Relaxed structures: AgCu2Al3O6

Films of AgCu2Al3O6 with (100) faces were cut to different thicknesses. Each has the bulk's composition, and bare surfaces. Indices refer to the conventional cell of the ordered crystal (C2/m). The in-plane lattice was held at the bulk's, and all atoms relaxed.

The (100) surface of AgCu2Al3O6 (C2/m), 6.5 Å film, relaxed in PBEsol (Quantum ESPRESSO):
12
Lattice="2.8598 0 0 0 6.6705 0 0 0 19.0989" pbc="T T F"
O 0 2.479 6.576
Cu 0 4.1 7.423
Al 0 1.109 7.566
O 0 5.89 8.234
O 1.43 1.175 8.615
Ag 1.43 2.99 9.549
Al 1.43 6.325 9.549
O 1.43 4.804 10.484
O 0 0.089 10.865
Al 0 4.87 11.533
Cu 0 1.879 11.676
O 0 3.5 12.523

The (100) surface of AgCu2Al3O6 (C2/m), 12.9 Å film, relaxed in PBEsol (Quantum ESPRESSO):
24
Lattice="2.8598 0 0 0 6.6705 0 0 0 25.5501" pbc="T T F"
O 0 2.473 6.576
Cu 0 4.101 7.388
Al 0 1.127 7.597
O 0 5.879 8.197
O 1.43 1.184 8.644
Ag 1.43 3.058 9.522
Al 1.43 6.251 9.513
O 1.43 4.784 10.598
O 0 0.142 10.72
Cu 0 1.766 11.659
Al 0 5.201 11.763
O 0 3.413 12.579
O 1.43 5.556 12.971
Al 1.43 3.767 13.787
Cu 1.43 0.532 13.891
O 1.43 2.157 14.83
O 0 4.185 14.953
Al 0 2.717 16.037
Ag 0 5.911 16.028
O 0 1.115 16.906
O 1.43 3.09 17.353
Al 1.43 1.171 17.953
Cu 1.43 4.867 18.162
O 1.43 6.495 18.975

The (100) surface of AgCu2Al3O6 (C2/m), 19.4 Å film, relaxed in PBEsol (Quantum ESPRESSO):
36
Lattice="2.8598 0 0 0 6.6705 0 0 0 32.0014" pbc="T T F"
O 0 2.466 6.565
Cu 0 4.094 7.376
Al 0 1.119 7.586
O 0 5.872 8.187
O 1.43 1.177 8.634
Ag 1.43 3.049 9.512
Al 1.43 6.246 9.504
O 1.43 4.775 10.585
O 0 0.136 10.712
Cu 0 1.764 11.656
Al 0 5.187 11.75
O 0 3.411 12.582
O 1.43 5.551 12.954
Cu 1.43 0.528 13.846
Al 1.43 3.784 13.799
O 1.43 2.131 14.8
O 0 4.196 14.966
Al 0 2.644 16.001
Ag 0 5.979 16.001
O 0 1.092 17.035
O 1.43 3.157 17.201
Al 1.43 1.504 18.203
Cu 1.43 4.76 18.155
O 1.43 6.408 19.047
O 0 1.876 19.419
Al 0 0.101 20.251
Cu 0 3.524 20.346
O 0 5.152 21.289
O 1.43 0.513 21.416
Ag 1.43 2.239 22.49
Al 1.43 5.712 22.497
O 1.43 4.111 23.368
O 0 6.086 23.814
Al 0 4.169 24.415
Cu 0 1.194 24.625
O 0 2.822 25.437
